Relaxed structures: BN

Biaxial strain was applied to BN in the (0001) plane. Positive strain is tensile. The atoms and the rest of the lattice relaxed, so that the only stress is the imposed one.

BN (R3m), -1.5% biaxial strain in the (0001) plane, relaxed in r2SCAN+rVV10 (VASP):
{"group": "R3m", "cell": {"a": 2.465, "c": 9.669}, "sites": [["B", "3a", 0, 0, 0.0035], ["N", "3a", 0, 0, 0.3365]]}

BN (R3m), -1.5% biaxial strain in the (0001) plane, relaxed in rev-vdW-DF2 (Quantum ESPRESSO):
{"group": "R3m", "cell": {"a": 2.475, "c": 9.767}, "sites": [["B", "3a", 0, 0, 0.0035], ["N", "3a", 0, 0, 0.3365]]}

BN (R3m), -0.75% biaxial strain in the (0001) plane, relaxed in r2SCAN+rVV10 (VASP):
{"group": "R3m", "cell": {"a": 2.483, "c": 9.675}, "sites": [["B", "3a", 0, 0, 0.9965], ["N", "3a", 0, 0, 0.6635]]}

BN (R3m), -0.75% biaxial strain in the (0001) plane, relaxed in rev-vdW-DF2 (Quantum ESPRESSO):
{"group": "R3m", "cell": {"a": 2.493, "c": 9.769}, "sites": [["B", "3a", 0, 0, 0.0193], ["N", "3a", 0, 0, 0.6864]]}

BN (R3m), +0.75% biaxial strain in the (0001) plane, relaxed in r2SCAN+rVV10 (VASP):
{"group": "R3m", "cell": {"a": 2.521, "c": 9.685}, "sites": [["B", "3a", 0, 0, 0.992], ["N", "3a", 0, 0, 0.6591]]}

BN (R3m), +0.75% biaxial strain in the (0001) plane, relaxed in rev-vdW-DF2 (Quantum ESPRESSO):
{"group": "R3m", "cell": {"a": 2.531, "c": 9.772}, "sites": [["B", "3a", 0, 0, 0.0193], ["N", "3a", 0, 0, 0.6864]]}

BN (R3m), +1.5% biaxial strain in the (0001) plane, relaxed in r2SCAN+rVV10 (VASP):
{"group": "R3m", "cell": {"a": 2.54, "c": 9.689}, "sites": [["B", "3a", 0, 0, 0.992], ["N", "3a", 0, 0, 0.6591]]}

BN (R3m), +1.5% biaxial strain in the (0001) plane, relaxed in rev-vdW-DF2 (Quantum ESPRESSO):
{"group": "R3m", "cell": {"a": 2.55, "c": 9.771}, "sites": [["B", "3a", 0, 0, 0.0193], ["N", "3a", 0, 0, 0.6864]]}

BN (R3m), +1.5% biaxial strain in the (0001) plane, other dimensions held, relaxed in r2SCAN+rVV10 (VASP):
{"group": "R3m", "cell": {"a": 2.54, "c": 9.68}, "sites": [["B", "3a", 0, 0, 0.992], ["N", "3a", 0, 0, 0.6591]]}

BN (R3m), +1.5% biaxial strain in the (0001) plane, other dimensions held, relaxed in rev-vdW-DF2 (Quantum ESPRESSO):
{"group": "R3m", "cell": {"a": 2.55, "c": 9.771}, "sites": [["B", "3a", 0, 0, 0.0193], ["N", "3a", 0, 0, 0.6864]]}
